Relaxed structures: In3P2Sb

In In3P2Sb, every Sb atom was replaced by N or Bi. Each began in the structure of In3P2Sb, and the atoms and the lattice relaxed within its symmetry.

In3P2Sb (I-4m2), relaxed in TM (VASP):
{"group": "I-4m2", "cell": {"a": 4.311, "c": 18.208}, "sites": [["In", "2a", 0, 0, 0], ["In", "4e", 0, 0, 0.3451], ["P", "4f", 0, 0.5, 0.5772], ["Sb", "2c", 0, 0.5, 0.25]]}

In3P2N (I-4m2), relaxed in r2SCAN (VASP):
{"group": "I-4m2", "cell": {"a": 3.98, "c": 16.611}, "sites": [["In", "2a", 0, 0, 0], ["In", "4e", 0, 0, 0.3147], ["N", "2c", 0, 0.5, 0.25], ["P", "4f", 0, 0.5, 0.5926]]}

In3P2N (I-4m2), relaxed in TM (VASP):
{"group": "I-4m2", "cell": {"a": 3.977, "c": 16.466}, "sites": [["In", "2a", 0, 0, 0], ["In", "4e", 0, 0, 0.3137], ["N", "2c", 0, 0.5, 0.25], ["P", "4f", 0, 0.5, 0.5931]]}

In3P2Bi (I-4m2), relaxed in r2SCAN (VASP):
{"group": "I-4m2", "cell": {"a": 4.365, "c": 18.593}, "sites": [["Bi", "2c", 0, 0.5, 0.25], ["In", "2a", 0, 0, 0], ["In", "4e", 0, 0, 0.3482], ["P", "4f", 0, 0.5, 0.5757]]}

In3P2Bi (I-4m2), relaxed in PBEsol (VASP):
{"group": "I-4m2", "cell": {"a": 4.345, "c": 18.493}, "sites": [["Bi", "2c", 0, 0.5, 0.25], ["In", "2a", 0, 0, 0], ["In", "4e", 0, 0, 0.3484], ["P", "4f", 0, 0.5, 0.5756]]}

In3P2Bi (I-4m2), relaxed in TM (VASP):
{"group": "I-4m2", "cell": {"a": 4.347, "c": 18.453}, "sites": [["Bi", "2c", 0, 0.5, 0.25], ["In", "2a", 0, 0, 0], ["In", "4e", 0, 0, 0.3488], ["P", "4f", 0, 0.5, 0.5753]]}

In3P2Bi (I-4m2), held on the lattice of In3P2Sb, relaxed in r2SCAN (VASP):
{"group": "I-4m2", "cell": {"a": 4.33, "c": 18.331}, "sites": [["Bi", "2c", 0, 0.5, 0.25], ["In", "2a", 0, 0, 0], ["In", "4e", 0, 0, 0.3484], ["P", "4f", 0, 0.5, 0.5756]]}

In3P2Bi (I-4m2), held on the lattice of In3P2Sb, relaxed in PBEsol (VASP):
{"group": "I-4m2", "cell": {"a": 4.31, "c": 18.245}, "sites": [["Bi", "2c", 0, 0.5, 0.25], ["In", "2a", 0, 0, 0], ["In", "4e", 0, 0, 0.3486], ["P", "4f", 0, 0.5, 0.5756]]}

In3P2Bi (I-4m2), held on the lattice of In3P2Sb, relaxed in TM (VASP):
{"group": "I-4m2", "cell": {"a": 4.31, "c": 18.205}, "sites": [["Bi", "2c", 0, 0.5, 0.25], ["In", "2a", 0, 0, 0], ["In", "4e", 0, 0, 0.3491], ["P", "4f", 0, 0.5, 0.5753]]}
